Relaxed structures: RhSbO4

In RhSbO4, every Sb atom was replaced by As, Nb or Ta. Each began in the structure of RhSbO4, and the atoms and the lattice relaxed within its symmetry.

RhSbO4 (Cmmm), relaxed in PBEsol (our DFT code):
{"group": "Cmmm", "cell": {"a": 6.43, "b": 6.54, "c": 3.181}, "sites": [["O", "4h", 0.1914, 0, 0.5], ["O", "4i", 0, 0.3064, 0], ["Rh", "2a", 0, 0, 0], ["Sb", "2c", 0, 0.5, 0.5]]}

RhSbO4 (Cmmm), relaxed in LDA (VASP):
{"group": "Cmmm", "cell": {"a": 6.38, "b": 6.479, "c": 3.166}, "sites": [["O", "4h", 0.1905, 0, 0.5], ["O", "4i", 0, 0.3061, 0], ["Rh", "2a", 0, 0, 0], ["Sb", "2c", 0, 0.5, 0.5]]}

RhSbO4 (Cmmm), relaxed in r2SCAN (our DFT code):
{"group": "Cmmm", "cell": {"a": 6.434, "b": 6.56, "c": 3.167}, "sites": [["O", "4h", 0.1958, 0, 0.5], ["O", "4i", 0, 0.3087, 0], ["Rh", "2a", 0, 0, 0], ["Sb", "2c", 0, 0.5, 0.5]]}

RhSbO4 (Cmmm), relaxed in MS-PBEl (VASP):
{"group": "Cmmm", "cell": {"a": 6.491, "b": 6.616, "c": 3.187}, "sites": [["O", "4h", 0.1949, 0, 0.5], ["O", "4i", 0, 0.3083, 0], ["Rh", "2a", 0, 0, 0], ["Sb", "2c", 0, 0.5, 0.5]]}

RhSbO4 (Cmmm), relaxed in HSE06 (our DFT code):
{"group": "Cmmm", "cell": {"a": 6.408, "b": 6.541, "c": 3.143}, "sites": [["O", "4h", 0.1965, 0, 0.5], ["O", "4i", 0, 0.3088, 0], ["Rh", "2a", 0, 0, 0], ["Sb", "2c", 0, 0.5, 0.5]]}

RhAsO4 (Cmmm), relaxed in PBEsol (our DFT code):
{"group": "Cmmm", "cell": {"a": 6.215, "b": 6.38, "c": 3.014}, "sites": [["As", "2c", 0, 0.5, 0.5], ["O", "4h", 0.2063, 0, 0.5], ["O", "4i", 0, 0.3142, 0], ["Rh", "2a", 0, 0, 0]]}

RhAsO4 (Cmmm), relaxed in LDA (VASP):
{"group": "Cmmm", "cell": {"a": 6.171, "b": 6.322, "c": 3.003}, "sites": [["As", "2c", 0, 0.5, 0.5], ["O", "4h", 0.2055, 0, 0.5], ["O", "4i", 0, 0.3139, 0], ["Rh", "2a", 0, 0, 0]]}

RhAsO4 (Cmmm), relaxed in r2SCAN (our DFT code):
{"group": "Cmmm", "cell": {"a": 6.212, "b": 6.403, "c": 2.991}, "sites": [["As", "2c", 0, 0.5, 0.5], ["O", "4h", 0.2116, 0, 0.5], ["O", "4i", 0, 0.3162, 0], ["Rh", "2a", 0, 0, 0]]}

RhAsO4 (Cmmm), relaxed in MS-PBEl (VASP):
{"group": "Cmmm", "cell": {"a": 6.276, "b": 6.459, "c": 3.025}, "sites": [["As", "2c", 0, 0.5, 0.5], ["O", "4h", 0.2091, 0, 0.5], ["O", "4i", 0, 0.3155, 0], ["Rh", "2a", 0, 0, 0]]}

RhAsO4 (Cmmm), relaxed in HSE06 (our DFT code):
{"group": "Cmmm", "cell": {"a": 6.182, "b": 6.376, "c": 2.963}, "sites": [["As", "2c", 0, 0.5, 0.5], ["O", "4h", 0.2129, 0, 0.5], ["O", "4i", 0, 0.3168, 0], ["Rh", "2a", 0, 0, 0]]}

RhNbO4 (Cmmm), unstable to distortion according to a learned potential, relaxed in PBEsol (our DFT code):
{"group": "Cmmm", "cell": {"a": 6.503, "b": 6.58, "c": 3.083}, "sites": [["Nb", "2c", 0, 0.5, 0.5], ["O", "4h", 0.1958, 0, 0.5], ["O", "4i", 0, 0.305, 0], ["Rh", "2a", 0, 0, 0]]}

RhNbO4 (Cmmm), unstable to distortion according to a learned potential, relaxed in LDA (VASP):
{"group": "Cmmm", "cell": {"a": 6.487, "b": 6.562, "c": 3.077}, "sites": [["Nb", "2c", 0, 0.5, 0.5], ["O", "4h", 0.1929, 0, 0.5], ["O", "4i", 0, 0.3017, 0], ["Rh", "2a", 0, 0, 0]]}

RhNbO4 (Cmmm), unstable to distortion according to a learned potential, relaxed in r2SCAN (our DFT code):
{"group": "Cmmm", "cell": {"a": 6.511, "b": 6.59, "c": 3.116}, "sites": [["Nb", "2c", 0, 0.5, 0.5], ["O", "4h", 0.1975, 0, 0.5], ["O", "4i", 0, 0.3078, 0], ["Rh", "2a", 0, 0, 0]]}

RhNbO4 (Cmmm), unstable to distortion according to a learned potential, relaxed in MS-PBEl (VASP):
{"group": "Cmmm", "cell": {"a": 6.554, "b": 6.634, "c": 3.124}, "sites": [["Nb", "2c", 0, 0.5, 0.5], ["O", "4h", 0.1986, 0, 0.5], ["O", "4i", 0, 0.3084, 0], ["Rh", "2a", 0, 0, 0]]}

RhNbO4 (Cmmm), unstable to distortion according to a learned potential, relaxed in HSE06 (our DFT code):
{"group": "Cmmm", "cell": {"a": 6.478, "b": 6.563, "c": 3.104}, "sites": [["Nb", "2c", 0, 0.5, 0.5], ["O", "4h", 0.1985, 0, 0.5], ["O", "4i", 0, 0.3089, 0], ["Rh", "2a", 0, 0, 0]]}

RhTaO4 (Cmmm), relaxed in PBEsol (our DFT code):
{"group": "Cmmm", "cell": {"a": 6.494, "b": 6.573, "c": 3.099}, "sites": [["O", "4h", 0.1964, 0, 0.5], ["O", "4i", 0, 0.3068, 0], ["Rh", "2a", 0, 0, 0], ["Ta", "2c", 0, 0.5, 0.5]]}

RhTaO4 (Cmmm), relaxed in LDA (VASP):
{"group": "Cmmm", "cell": {"a": 6.451, "b": 6.524, "c": 3.084}, "sites": [["O", "4h", 0.1951, 0, 0.5], ["O", "4i", 0, 0.3056, 0], ["Rh", "2a", 0, 0, 0], ["Ta", "2c", 0, 0.5, 0.5]]}

RhTaO4 (Cmmm), relaxed in r2SCAN (our DFT code):
{"group": "Cmmm", "cell": {"a": 6.509, "b": 6.59, "c": 3.12}, "sites": [["O", "4h", 0.1983, 0, 0.5], ["O", "4i", 0, 0.309, 0], ["Rh", "2a", 0, 0, 0], ["Ta", "2c", 0, 0.5, 0.5]]}

RhTaO4 (Cmmm), relaxed in MS-PBEl (VASP):
{"group": "Cmmm", "cell": {"a": 6.556, "b": 6.639, "c": 3.13}, "sites": [["O", "4h", 0.199, 0, 0.5], ["O", "4i", 0, 0.3092, 0], ["Rh", "2a", 0, 0, 0], ["Ta", "2c", 0, 0.5, 0.5]]}

RhTaO4 (Cmmm), relaxed in HSE06 (our DFT code):
{"group": "Cmmm", "cell": {"a": 6.49, "b": 6.572, "c": 3.11}, "sites": [["O", "4h", 0.1983, 0, 0.5], ["O", "4i", 0, 0.3089, 0], ["Rh", "2a", 0, 0, 0], ["Ta", "2c", 0, 0.5, 0.5]]}

RhAsO4 (Cmmm), held on the lattice of RhSbO4, relaxed in PBEsol (our DFT code):
{"group": "Cmmm", "cell": {"a": 6.43, "b": 6.54, "c": 3.181}, "sites": [["As", "2c", 0, 0.5, 0.5], ["O", "4h", 0.1979, 0, 0.5], ["O", "4i", 0, 0.3134, 0], ["Rh", "2a", 0, 0, 0]]}

RhAsO4 (Cmmm), held on the lattice of RhSbO4, relaxed in LDA (VASP):
{"group": "Cmmm", "cell": {"a": 6.381, "b": 6.479, "c": 3.166}, "sites": [["As", "2c", 0, 0.5, 0.5], ["O", "4h", 0.1974, 0, 0.5], ["O", "4i", 0, 0.3131, 0], ["Rh", "2a", 0, 0, 0]]}

RhAsO4 (Cmmm), held on the lattice of RhSbO4, relaxed in r2SCAN (our DFT code):
{"group": "Cmmm", "cell": {"a": 6.434, "b": 6.56, "c": 3.167}, "sites": [["As", "2c", 0, 0.5, 0.5], ["O", "4h", 0.2068, 0, 0.5], ["O", "4i", 0, 0.317, 0], ["Rh", "2a", 0, 0, 0]]}

RhAsO4 (Cmmm), held on the lattice of RhSbO4, relaxed in MS-PBEl (VASP):
{"group": "Cmmm", "cell": {"a": 6.491, "b": 6.616, "c": 3.187}, "sites": [["As", "2c", 0, 0.5, 0.5], ["O", "4h", 0.2034, 0, 0.5], ["O", "4i", 0, 0.316, 0], ["Rh", "2a", 0, 0, 0]]}

RhAsO4 (Cmmm), held on the lattice of RhSbO4, relaxed in HSE06 (our DFT code):
{"group": "Cmmm", "cell": {"a": 6.408, "b": 6.541, "c": 3.144}, "sites": [["As", "2c", 0, 0.5, 0.5], ["O", "4h", 0.2107, 0, 0.5], ["O", "4i", 0, 0.3185, 0], ["Rh", "2a", 0, 0, 0]]}
